Relaxed structures: ZrFe2

In strained ZrFe2, one Zr atom in 8 was replaced by Sc or Ti. All runs used one cell of 24 atoms, in which the atoms and the lattice normal to the strained plane relaxed.

ZrFe2 (I41/amd), under -1.5% of biaxial strain in the (001) plane, spin-polarized, relaxed in PBEsol (VASP):
{"group": "I4_1/amd", "origin": 2, "cell": {"a": 4.818, "c": 7.034}, "sites": [["Fe", "8d", 0, 0, 0.5], ["Zr", "4a", 0, 0.25, 0.875]]}

Sc substituting for Zr in ZrFe2 (I41/amd), under -1.5% of biaxial strain in the (001) plane, 1 in 8, spin-polarized, relaxed in PBEsol (VASP):
{"group": "I-42m", "cell": {"a": 6.814, "c": 14.032}, "sites": [["Fe", "8i", 0.1247, 0.1247, 0.313], ["Fe", "8i", 0.1252, 0.1252, 0.812], ["Fe", "16j", 0.125, 0.3747, 0.9375], ["Sc", "2a", 0, 0, 0], ["Zr", "2b", 0, 0, 0.5], ["Zr", "4d", 0, 0.5, 0.25], ["Zr", "8i", 0.2472, 0.2472, 0.1238]]}

Ti substituting for Zr in ZrFe2 (I41/amd), under -1.5% of biaxial strain in the (001) plane, 1 in 8, spin-polarized, relaxed in PBEsol (VASP) (doubtful):
{"group": "I-42m", "cell": {"a": 6.814, "c": 13.936}, "sites": [["Fe", "8i", 0.1242, 0.1242, 0.8132], ["Fe", "8i", 0.1251, 0.1251, 0.3131], ["Fe", "16j", 0.1235, 0.372, 0.9381], ["Ti", "2a", 0, 0, 0], ["Zr", "2b", 0, 0, 0.5], ["Zr", "4d", 0, 0.5, 0.25], ["Zr", "8i", 0.2463, 0.2463, 0.1231]]}
